Relaxed structures: SrCa2Ga2

One point defect at a time was put into SrCa2Ga2: Ga vacancy; Sr vacancy; Ca-on-Sr antisite. The perfect cell has 30 atoms. Its lattice was held, and the atoms relaxed.

SrCa2Ga2 (P4/mbm), relaxed in r2SCAN:
{"group": "P4/mbm", "cell": {"a": 8.233, "c": 4.455}, "sites": [["Ca", "4h", 0.1713, 0.6713, 0.5], ["Ga", "4g", 0.109, 0.391, 0], ["Sr", "2a", 0, 0, 0]]}

A neutral Ga vacancy in SrCa2Ga2 (P4/mbm), 30-atom cell, relaxed in r2SCAN:
{"group": "Amm2", "cell": {"a": 13.366, "b": 11.643, "c": 11.643}, "sites": [["Ca", "2b", 0.5, 0, 0.3198], ["Ca", "2b", 0.5, 0, 0.6742], ["Ca", "4c", 0.1674, 0, 0.328], ["Ca", "4c", 0.1778, 0, 0.6572], ["Ca", "4e", 0.5, 0.1675, 0.9984], ["Ca", "8f", 0.1626, 0.1671, 0.0068], ["Ga", "2a", 0, 0, 0.1202], ["Ga", "4c", 0.326, 0, 0.8886], ["Ga", "4c", 0.3316, 0, 0.108], ["Ga", "4d", 0, 0.1125, 0.5049], ["Ga", "8f", 0.3397, 0.1101, 0.4974], ["Sr", "4d", 0, 0.247, 0.7539], ["Sr", "8f", 0.3316, 0.25, 0.7509]]}

A neutral Ga vacancy in SrCa2Ga2 (P4/mbm), 30-atom cell, relaxed in PBEsol:
{"group": "Amm2", "cell": {"a": 13.048, "b": 11.558, "c": 11.558}, "sites": [["Ca", "2b", 0.5, 0, 0.3202], ["Ca", "2b", 0.5, 0, 0.6748], ["Ca", "4c", 0.168, 0, 0.3292], ["Ca", "4c", 0.1766, 0, 0.6581], ["Ca", "4e", 0.5, 0.1669, 0.9985], ["Ca", "8f", 0.1632, 0.1672, 0.0057], ["Ga", "2a", 0, 0, 0.1211], ["Ga", "4c", 0.3264, 0, 0.8863], ["Ga", "4c", 0.3314, 0, 0.1105], ["Ga", "4d", 0, 0.1148, 0.5042], ["Ga", "8f", 0.3399, 0.1123, 0.4977], ["Sr", "4d", 0, 0.2477, 0.7534], ["Sr", "8f", 0.3316, 0.2499, 0.7506]]}

A neutral Sr vacancy in SrCa2Ga2 (P4/mbm), 30-atom cell, relaxed in r2SCAN:
{"group": "P4/m", "cell": {"a": 8.233, "c": 13.366}, "sites": [["Ca", "4k", 0.1761, 0.6577, 0.5], ["Ca", "8l", 0.1609, 0.6907, 0.1554], ["Ga", "4j", 0.1163, 0.3983, 0], ["Ga", "8l", 0.1083, 0.3901, 0.3259], ["Sr", "1c", 0.5, 0.5, 0], ["Sr", "2g", 0, 0, 0.3433], ["Sr", "2h", 0.5, 0.5, 0.3193]]}

A neutral Sr vacancy in SrCa2Ga2 (P4/mbm), 30-atom cell, relaxed in PBEsol:
{"group": "P4/m", "cell": {"a": 8.172, "c": 13.048}, "sites": [["Ca", "4k", 0.1775, 0.6569, 0.5], ["Ca", "8l", 0.1586, 0.6923, 0.1556], ["Ga", "4j", 0.119, 0.3969, 0], ["Ga", "8l", 0.1109, 0.3883, 0.326], ["Sr", "1c", 0.5, 0.5, 0], ["Sr", "2g", 0, 0, 0.345], ["Sr", "2h", 0.5, 0.5, 0.3168]]}

A neutral Ca-on-Sr antisite in SrCa2Ga2 (P4/mbm), 30-atom cell, relaxed in r2SCAN:
{"group": "P4/m", "cell": {"a": 8.233, "c": 13.366}, "sites": [["Ca", "1a", 0, 0, 0], ["Ca", "4k", 0.1724, 0.6701, 0.5], ["Ca", "8l", 0.1689, 0.6753, 0.1641], ["Ga", "4j", 0.1078, 0.3863, 0], ["Ga", "8l", 0.1089, 0.3912, 0.3323], ["Sr", "1c", 0.5, 0.5, 0], ["Sr", "2g", 0, 0, 0.333], ["Sr", "2h", 0.5, 0.5, 0.3306]]}

A neutral Ca-on-Sr antisite in SrCa2Ga2 (P4/mbm), 30-atom cell, relaxed in PBEsol:
{"group": "P4/m", "cell": {"a": 8.172, "c": 13.048}, "sites": [["Ca", "1a", 0, 0, 0], ["Ca", "4k", 0.1723, 0.6701, 0.5], ["Ca", "8l", 0.1688, 0.6751, 0.164], ["Ga", "4j", 0.1103, 0.3838, 0], ["Ga", "8l", 0.1114, 0.3889, 0.3321], ["Sr", "1c", 0.5, 0.5, 0], ["Sr", "2g", 0, 0, 0.333], ["Sr", "2h", 0.5, 0.5, 0.3305]]}
